Relaxed structures: MgHg2Zn2Te5

Films of MgHg2Zn2Te5 with (11-20) faces were cut to different thicknesses. Each has the bulk's composition, and bare surfaces. Indices refer to the conventional cell of the ordered crystal (R3m). The in-plane lattice was held at the bulk's, and all atoms relaxed.

The (11-20) surface of MgHg2Zn2Te5 (R3m), 4.5 Å film, relaxed in HSE06:
20
Lattice="18.6321 -0.0066 0 -1.0871 7.7287 0 0 0 15.2302" pbc="T T F"
Te -0.248 6.888 6.145
Te 15.132 3.499 6.232
Te 7.421 5.17 6.179
Te 12.008 0.501 6.396
Te 4.323 2.175 6.391
Zn 5.128 4.519 7.245
Hg 1.78 1.535 7.319
Zn 12.823 2.837 7.256
Mg 16.053 5.878 7.256
Hg 8.375 7.542 7.289
Hg 8.919 3.678 7.941
Hg 1.237 5.399 7.911
Zn 5.671 0.654 7.985
Mg 16.597 2.013 7.974
Zn 12.279 6.701 7.974
Te 11.465 4.365 8.835
Te 3.78 6.04 8.84
Te 14.588 7.364 8.999
Te 7.964 1.306 9.052
Te 0.295 3.024 9.085

The (11-20) surface of MgHg2Zn2Te5 (R3m), 4.5 Å film, relaxed in PBEsol:
20
Lattice="18.4898 0 0 -1.0761 7.6505 0 0 0 15.2302" pbc="T T F"
Te -0.283 6.887 6.14
Te 15.012 3.429 6.194
Te 7.355 5.111 6.183
Te 11.935 0.483 6.408
Te 4.283 2.178 6.406
Zn 12.746 2.793 7.263
Zn 5.091 4.491 7.259
Mg 15.958 5.757 7.313
Hg 8.327 7.457 7.3
Hg 1.753 1.578 7.351
Mg 16.496 1.932 7.917
Hg 8.865 3.632 7.93
Hg 1.215 5.403 7.88
Zn 5.629 0.665 7.971
Zn 12.208 6.618 7.967
Te 11.397 4.308 8.822
Te 3.745 6.004 8.825
Te 7.893 1.286 9.047
Te 14.474 7.254 9.036
Te 0.255 3.062 9.09

The (11-20) surface of MgHg2Zn2Te5 (R3m), 4.5 Å film, relaxed in r2SCAN:
20
Lattice="18.6386 0.0009 0 -1.0843 7.7094 0 0 0 15.2302" pbc="T T F"
Te -0.26 6.886 6.128
Te 15.129 3.484 6.23
Te 7.408 5.162 6.161
Te 12.018 0.507 6.413
Te 4.338 2.175 6.406
Zn 5.141 4.51 7.245
Hg 1.787 1.543 7.342
Zn 12.835 2.832 7.262
Mg 16.064 5.857 7.26
Hg 8.38 7.522 7.307
Hg 8.922 3.668 7.923
Hg 1.245 5.398 7.888
Zn 5.683 0.655 7.986
Mg 16.607 2.003 7.971
Zn 12.293 6.686 7.969
Te 11.476 4.362 8.818
Te 3.795 6.03 8.824
Te 14.587 7.339 9
Te 7.951 1.307 9.07
Te 0.282 3.032 9.103

The (11-20) surface of MgHg2Zn2Te5 (R3m), 6.7 Å film, relaxed in HSE06:
30
Lattice="18.6321 -0.0066 0 -1.0871 7.7287 0 0 0 17.4605" pbc="T T F"
Te 7.542 4.987 6.227
Te -0.004 6.551 6.185
Te 15.196 3.439 6.297
Te 12.18 0.44 6.43
Te 4.525 2.033 6.427
Mg 16.017 5.985 6.84
Hg 1.893 1.373 6.903
Hg 8.459 7.5 6.905
Zn 5.114 4.505 7.047
Zn 12.77 2.909 7.055
Zn 5.372 0.959 8.73
Te 8.032 1.262 8.73
Mg 16.184 2.463 8.73
Te 0.344 2.83 8.73
Hg 8.498 4.074 8.73
Te 11.409 4.416 8.73
Hg 0.816 5.66 8.73
Te 3.766 5.996 8.73
Zn 11.945 7.108 8.73
Te 14.635 7.423 8.73
Zn 12.77 2.909 10.405
Zn 5.114 4.505 10.413
Hg 1.893 1.373 10.557
Mg 16.017 5.985 10.62
Hg 8.459 7.5 10.556
Te 12.18 0.44 11.031
Te 4.525 2.033 11.033
Te 15.196 3.439 11.164
Te 7.542 4.987 11.234
Te -0.004 6.551 11.275

The (11-20) surface of MgHg2Zn2Te5 (R3m), 6.7 Å film, relaxed in PBEsol:
30
Lattice="18.4898 0 0 -1.0761 7.6505 0 0 0 17.4605" pbc="T T F"
Te 7.475 4.93 6.235
Te 0.034 6.479 6.182
Te 15.055 3.388 6.284
Te 12.102 0.441 6.454
Te 4.508 2.023 6.452
Mg 15.92 5.916 6.862
Hg 1.891 1.363 6.953
Hg 8.41 7.415 6.952
Zn 12.672 2.88 7.115
Zn 5.091 4.462 7.107
Zn 5.322 0.962 8.73
Te 7.949 1.257 8.73
Mg 16.016 2.452 8.73
Te 0.316 2.817 8.73
Hg 8.418 4.047 8.73
Te 11.302 4.395 8.73
Hg 0.809 5.624 8.73
Te 3.731 5.96 8.73
Zn 11.85 7.044 8.73
Te 14.505 7.343 8.73
Zn 12.672 2.88 10.346
Zn 5.091 4.462 10.354
Hg 1.891 1.363 10.507
Hg 8.41 7.415 10.509
Mg 15.92 5.916 10.598
Te 12.102 0.441 11.006
Te 4.508 2.023 11.009
Te 15.055 3.388 11.176
Te 7.475 4.93 11.226
Te 0.034 6.479 11.278

The (11-20) surface of MgHg2Zn2Te5 (R3m), 6.7 Å film, relaxed in r2SCAN:
30
Lattice="18.6386 0.0009 0 -1.0843 7.7094 0 0 0 17.4605" pbc="T T F"
Te 7.526 4.979 6.209
Te 0.002 6.533 6.162
Te 15.183 3.432 6.297
Te 12.203 0.445 6.445
Te 4.546 2.031 6.442
Mg 16.028 5.974 6.834
Hg 1.912 1.371 6.93
Hg 8.484 7.477 6.929
Zn 12.781 2.9 7.092
Zn 5.128 4.489 7.079
Zn 5.385 0.948 8.73
Te 8.025 1.269 8.73
Mg 16.177 2.456 8.73
Te 0.328 2.834 8.73
Hg 8.463 4.098 8.73
Te 11.406 4.413 8.73
Hg 0.782 5.685 8.73
Te 3.77 5.983 8.73
Zn 11.96 7.086 8.73
Te 14.642 7.399 8.73
Zn 12.781 2.9 10.369
Zn 5.128 4.489 10.381
Hg 1.912 1.371 10.531
Hg 8.484 7.477 10.532
Mg 16.028 5.974 10.627
Te 12.203 0.445 11.016
Te 4.546 2.031 11.018
Te 15.183 3.432 11.164
Te 7.526 4.979 11.251
Te 0.002 6.533 11.299

The (11-20) surface of MgHg2Zn2Te5 (R3m), 8.9 Å film, relaxed in HSE06:
40
Lattice="18.6321 -0.0066 0 -1.0871 7.7287 0 0 0 19.6907" pbc="T T F"
Te 7.522 5.043 6.104
Te -0.055 6.628 6.058
Te 15.203 3.447 6.207
Te 12.141 0.43 6.442
Te 4.513 2.018 6.426
Hg 1.894 1.353 7.041
Mg 16.069 5.927 6.987
Hg 8.432 7.486 7.047
Zn 12.844 2.859 7.127
Zn 5.187 4.453 7.117
Hg 1.055 5.494 8.341
Hg 8.697 3.917 8.368
Mg 16.28 2.389 8.519
Zn 5.41 0.895 8.636
Zn 11.967 7.04 8.648
Te 11.491 4.358 8.79
Te 3.847 5.941 8.795
Te 14.636 7.39 8.818
Te 8.053 1.224 8.882
Te 0.405 2.798 8.872
Te 7.51 5.088 10.809
Te -0.139 6.662 10.819
Te 12.034 0.493 10.9
Te 4.391 2.076 10.896
Te 15.18 3.526 10.873
Zn 12.51 3.175 11.043
Zn 4.867 4.76 11.055
Mg 15.736 6.253 11.172
Hg 9.24 0.053 11.323
Hg 1.598 1.63 11.35
Zn 5.731 0.588 12.573
Hg 8.976 3.621 12.644
Hg 1.351 5.217 12.649
Zn 12.3 6.724 12.564
Mg 16.613 2.063 12.704
Te 11.598 4.294 13.249
Te 3.97 5.882 13.264
Te 14.659 7.311 13.483
Te 8.065 1.179 13.586
Te 0.488 2.764 13.633

The (11-20) surface of MgHg2Zn2Te5 (R3m), 8.9 Å film, relaxed in PBEsol:
40
Lattice="18.4898 0 0 -1.0761 7.6505 0 0 0 19.6907" pbc="T T F"
Te 7.453 4.991 6.118
Te -0.037 6.565 6.062
Te 15.065 3.409 6.189
Te 12.062 0.429 6.491
Te 4.503 2.001 6.473
Hg 1.9 1.333 7.102
Mg 15.975 5.849 7.057
Hg 8.381 7.398 7.101
Zn 12.758 2.834 7.181
Zn 5.166 4.41 7.174
Hg 8.619 3.895 8.386
Hg 1.049 5.458 8.355
Mg 16.14 2.363 8.497
Zn 5.365 0.892 8.669
Zn 11.862 6.974 8.685
Te 11.396 4.326 8.8
Te 3.822 5.894 8.811
Te 7.978 1.217 8.907
Te 0.397 2.778 8.902
Te 14.501 7.311 8.854
Te 15.039 3.486 10.837
Te 7.44 5.042 10.784
Te -0.141 6.604 10.789
Te 11.934 0.501 10.89
Te 4.36 2.069 10.88
Zn 12.4 3.149 11.006
Zn 4.827 4.717 11.021
Mg 15.602 6.189 11.194
Hg 9.157 0.07 11.304
Hg 1.587 1.633 11.336
Zn 5.704 0.584 12.517
Zn 12.22 6.659 12.51
Mg 16.513 2.024 12.634
Hg 8.919 3.573 12.59
Hg 1.362 5.158 12.589
Te 11.524 4.254 13.2
Te 3.965 5.827 13.218
Te 14.527 7.234 13.502
Te 7.991 1.166 13.573
Te 0.501 2.74 13.629

The (11-20) surface of MgHg2Zn2Te5 (R3m), 8.9 Å film, relaxed in r2SCAN:
40
Lattice="18.6386 0.0009 0 -1.0843 7.7094 0 0 0 19.6907" pbc="T T F"
Te -0.066 6.636 6.021
Te 7.502 5.047 6.077
Te 15.198 3.438 6.208
Te 12.148 0.434 6.471
Te 4.531 2.016 6.456
Mg 16.078 5.918 6.983
Hg 1.905 1.354 7.091
Zn 5.208 4.439 7.14
Hg 8.437 7.465 7.094
Zn 12.863 2.849 7.153
Hg 8.709 3.895 8.311
Hg 1.07 5.473 8.278
Mg 16.282 2.387 8.522
Zn 5.416 0.897 8.657
Zn 11.97 7.026 8.665
Te 11.5 4.352 8.786
Te 3.858 5.932 8.788
Te 14.632 7.37 8.816
Te 8.043 1.226 8.923
Te 0.398 2.802 8.909
Te 7.501 5.081 10.768
Te -0.144 6.656 10.781
Te 12.043 0.498 10.905
Te 4.4 2.077 10.902
Te 15.174 3.516 10.875
Zn 12.512 3.172 11.025
Zn 4.874 4.752 11.034
Mg 15.74 6.241 11.168
Hg 9.251 0.04 11.38
Hg 1.613 1.618 11.413
Zn 12.32 6.704 12.538
Zn 5.75 0.585 12.551
Hg 8.979 3.61 12.596
Hg 1.363 5.208 12.6
Mg 16.621 2.064 12.708
Te 11.606 4.289 13.22
Te 3.988 5.871 13.234
Te 14.656 7.292 13.483
Te 8.044 1.193 13.614
Te 0.476 2.781 13.669
